Relaxed structures: RbKTiCl6

A uniaxial stress strained RbKTiCl6 along [001]. Positive strain is tensile. The atoms and the rest of the lattice relaxed, so that the only stress is the imposed one.

RbKTiCl6 (F-43m), relaxed in PBEsol (VASP):
{"group": "F-43m", "cell": {"a": 9.803}, "sites": [["Cl", "24f", 0, 0, 0.2382], ["K", "4c", 0.25, 0.25, 0.25], ["Rb", "4d", 0.25, 0.25, 0.75], ["Ti", "4a", 0, 0, 0]]}

RbKTiCl6 (F-43m), relaxed in PBE (GPAW):
{"group": "F-43m", "cell": {"a": 10.11}, "sites": [["Cl", "24f", 0, 0, 0.2336], ["K", "4d", 0.25, 0.25, 0.75], ["Rb", "4c", 0.25, 0.25, 0.25], ["Ti", "4a", 0, 0, 0]]}

RbKTiCl6 (F-43m), -0.5% uniaxial strain along [001], relaxed in PBEsol (VASP):
{"group": "I-4m2", "cell": {"a": 6.943, "c": 9.754}, "sites": [["Cl", "4e", 0, 0, 0.2392], ["Cl", "8g", 0.2379, 0.2379, 0], ["K", "2d", 0, 0.5, 0.75], ["Rb", "2c", 0, 0.5, 0.25], ["Ti", "2a", 0, 0, 0]]}

RbKTiCl6 (F-43m), -0.5% uniaxial strain along [001], relaxed in PBE (GPAW):
{"group": "I-4m2", "cell": {"a": 7.162, "c": 10.062}, "sites": [["Cl", "4e", 0, 0, 0.2345], ["Cl", "8g", 0.2333, 0.2333, 0], ["K", "2d", 0, 0.5, 0.75], ["Rb", "2c", 0, 0.5, 0.25], ["Ti", "2a", 0, 0, 0]]}

RbKTiCl6 (F-43m), +0.5% uniaxial strain along [001], relaxed in PBEsol (VASP):
{"group": "I-4m2", "cell": {"a": 6.921, "c": 9.852}, "sites": [["Cl", "4e", 0, 0, 0.2373], ["Cl", "8g", 0.2385, 0.2385, 0], ["K", "2d", 0, 0.5, 0.75], ["Rb", "2c", 0, 0.5, 0.25], ["Ti", "2a", 0, 0, 0]]}

RbKTiCl6 (F-43m), +0.5% uniaxial strain along [001], relaxed in PBE (GPAW):
{"group": "I-4m2", "cell": {"a": 7.137, "c": 10.163}, "sites": [["Cl", "4e", 0, 0, 0.2326], ["Cl", "8g", 0.2339, 0.2339, 0], ["K", "2d", 0, 0.5, 0.75], ["Rb", "2c", 0, 0.5, 0.25], ["Ti", "2a", 0, 0, 0]]}

RbKTiCl6 (F-43m), +1% uniaxial strain along [001], relaxed in PBEsol (VASP):
{"group": "I-4m2", "cell": {"a": 6.91, "c": 9.901}, "sites": [["Cl", "4e", 0, 0, 0.2363], ["Cl", "8g", 0.2388, 0.2388, 0], ["K", "2d", 0, 0.5, 0.75], ["Rb", "2c", 0, 0.5, 0.25], ["Ti", "2a", 0, 0, 0]]}

RbKTiCl6 (F-43m), +1% uniaxial strain along [001], relaxed in PBE (GPAW):
{"group": "I-4m2", "cell": {"a": 7.123, "c": 10.214}, "sites": [["Cl", "4e", 0, 0, 0.2317], ["Cl", "8g", 0.2342, 0.2342, 0], ["K", "2d", 0, 0.5, 0.75], ["Rb", "2c", 0, 0.5, 0.25], ["Ti", "2a", 0, 0, 0]]}

RbKTiCl6 (F-43m), +1% uniaxial strain along [001], other dimensions held, relaxed in PBEsol (VASP):
{"group": "I-4m2", "cell": {"a": 6.932, "c": 9.901}, "sites": [["Cl", "4e", 0, 0, 0.2363], ["Cl", "8g", 0.2381, 0.2381, 0], ["K", "2d", 0, 0.5, 0.75], ["Rb", "2c", 0, 0.5, 0.25], ["Ti", "2a", 0, 0, 0]]}

RbKTiCl6 (F-43m), +1% uniaxial strain along [001], other dimensions held, relaxed in PBE (GPAW):
{"group": "I-4m2", "cell": {"a": 7.151, "c": 10.214}, "sites": [["Cl", "4e", 0, 0, 0.2316], ["Cl", "8g", 0.2335, 0.2335, 0], ["K", "2d", 0, 0.5, 0.75], ["Rb", "2c", 0, 0.5, 0.25], ["Ti", "2a", 0, 0, 0]]}
